Relaxed structures: TiCd

Biaxial strain was applied to TiCd in the (001) plane. Positive strain is tensile. The atoms and the rest of the lattice relaxed, so that the only stress is the imposed one.

TiCd (P4/nmm), relaxed in rev-vdW-DF2 (VASP):
{"group": "P4/nmm", "origin": 2, "cell": {"a": 2.887, "c": 8.944}, "sites": [["Cd", "2c", 0.25, 0.25, 0.8656], ["Ti", "2c", 0.25, 0.25, 0.3913]]}

TiCd (P4/nmm), relaxed in vdW-DF-C09 (SIESTA):
{"group": "P4/nmm", "origin": 2, "cell": {"a": 2.866, "c": 8.837}, "sites": [["Cd", "2c", 0.25, 0.25, 0.8674], ["Ti", "2c", 0.25, 0.25, 0.3896]]}

TiCd (P4/nmm), +1% biaxial strain in the (001) plane, relaxed in PBEsol (our DFT code):
{"group": "P4/nmm", "origin": 2, "cell": {"a": 2.892, "c": 8.778}, "sites": [["Cd", "2c", 0.25, 0.25, 0.8674], ["Ti", "2c", 0.25, 0.25, 0.39]]}

TiCd (P4/nmm), +1% biaxial strain in the (001) plane, relaxed in rev-vdW-DF2 (VASP):
{"group": "P4/nmm", "origin": 2, "cell": {"a": 2.916, "c": 8.856}, "sites": [["Cd", "2c", 0.25, 0.25, 0.8658], ["Ti", "2c", 0.25, 0.25, 0.3912]]}

TiCd (P4/nmm), +1% biaxial strain in the (001) plane, relaxed in r2SCAN (our DFT code):
{"group": "P4/nmm", "origin": 2, "cell": {"a": 2.917, "c": 8.9}, "sites": [["Cd", "2c", 0.25, 0.25, 0.8674], ["Ti", "2c", 0.25, 0.25, 0.3908]]}

TiCd (P4/nmm), +1% biaxial strain in the (001) plane, relaxed in vdW-DF-C09 (SIESTA):
{"group": "P4/nmm", "origin": 2, "cell": {"a": 2.895, "c": 8.746}, "sites": [["Cd", "2c", 0.25, 0.25, 0.8676], ["Ti", "2c", 0.25, 0.25, 0.3895]]}

TiCd (P4/nmm), +2% biaxial strain in the (001) plane, relaxed in PBEsol (our DFT code):
{"group": "P4/nmm", "origin": 2, "cell": {"a": 2.921, "c": 8.67}, "sites": [["Cd", "2c", 0.25, 0.25, 0.8676], ["Ti", "2c", 0.25, 0.25, 0.3895]]}

TiCd (P4/nmm), +2% biaxial strain in the (001) plane, relaxed in rev-vdW-DF2 (VASP):
{"group": "P4/nmm", "origin": 2, "cell": {"a": 2.945, "c": 8.746}, "sites": [["Cd", "2c", 0.25, 0.25, 0.8659], ["Ti", "2c", 0.25, 0.25, 0.3909]]}

TiCd (P4/nmm), +2% biaxial strain in the (001) plane, relaxed in r2SCAN (our DFT code):
{"group": "P4/nmm", "origin": 2, "cell": {"a": 2.946, "c": 8.812}, "sites": [["Cd", "2c", 0.25, 0.25, 0.8676], ["Ti", "2c", 0.25, 0.25, 0.3906]]}

TiCd (P4/nmm), +2% biaxial strain in the (001) plane, relaxed in vdW-DF-C09 (SIESTA):
{"group": "P4/nmm", "origin": 2, "cell": {"a": 2.924, "c": 8.632}, "sites": [["Cd", "2c", 0.25, 0.25, 0.8677], ["Ti", "2c", 0.25, 0.25, 0.3891]]}

TiCd (P4/nmm), +3% biaxial strain in the (001) plane, relaxed in PBEsol (our DFT code):
{"group": "P4/nmm", "origin": 2, "cell": {"a": 2.95, "c": 8.554}, "sites": [["Cd", "2c", 0.25, 0.25, 0.8678], ["Ti", "2c", 0.25, 0.25, 0.3891]]}

TiCd (P4/nmm), +3% biaxial strain in the (001) plane, relaxed in rev-vdW-DF2 (VASP):
{"group": "P4/nmm", "origin": 2, "cell": {"a": 2.974, "c": 8.63}, "sites": [["Cd", "2c", 0.25, 0.25, 0.8661], ["Ti", "2c", 0.25, 0.25, 0.3905]]}

TiCd (P4/nmm), +3% biaxial strain in the (001) plane, relaxed in r2SCAN (our DFT code):
{"group": "P4/nmm", "origin": 2, "cell": {"a": 2.975, "c": 8.694}, "sites": [["Cd", "2c", 0.25, 0.25, 0.8678], ["Ti", "2c", 0.25, 0.25, 0.3902]]}

TiCd (P4/nmm), +3% biaxial strain in the (001) plane, relaxed in vdW-DF-C09 (SIESTA):
{"group": "P4/nmm", "origin": 2, "cell": {"a": 2.953, "c": 8.509}, "sites": [["Cd", "2c", 0.25, 0.25, 0.868], ["Ti", "2c", 0.25, 0.25, 0.3887]]}

TiCd (P4/nmm), +3% biaxial strain in the (001) plane, other dimensions held, relaxed in PBEsol (our DFT code):
{"group": "P4/nmm", "origin": 2, "cell": {"a": 2.95, "c": 8.866}, "sites": [["Cd", "2c", 0.25, 0.25, 0.8661], ["Ti", "2c", 0.25, 0.25, 0.3915]]}

TiCd (P4/nmm), +3% biaxial strain in the (001) plane, other dimensions held, relaxed in rev-vdW-DF2 (VASP):
{"group": "P4/nmm", "origin": 2, "cell": {"a": 2.974, "c": 8.946}, "sites": [["Cd", "2c", 0.25, 0.25, 0.8642], ["Ti", "2c", 0.25, 0.25, 0.393]]}

TiCd (P4/nmm), +3% biaxial strain in the (001) plane, other dimensions held, relaxed in r2SCAN (our DFT code):
{"group": "P4/nmm", "origin": 2, "cell": {"a": 2.975, "c": 8.978}, "sites": [["Cd", "2c", 0.25, 0.25, 0.8661], ["Ti", "2c", 0.25, 0.25, 0.3924]]}

TiCd (P4/nmm), +3% biaxial strain in the (001) plane, other dimensions held, relaxed in vdW-DF-C09 (SIESTA):
{"group": "P4/nmm", "origin": 2, "cell": {"a": 2.953, "c": 8.835}, "sites": [["Cd", "2c", 0.25, 0.25, 0.8667], ["Ti", "2c", 0.25, 0.25, 0.3909]]}
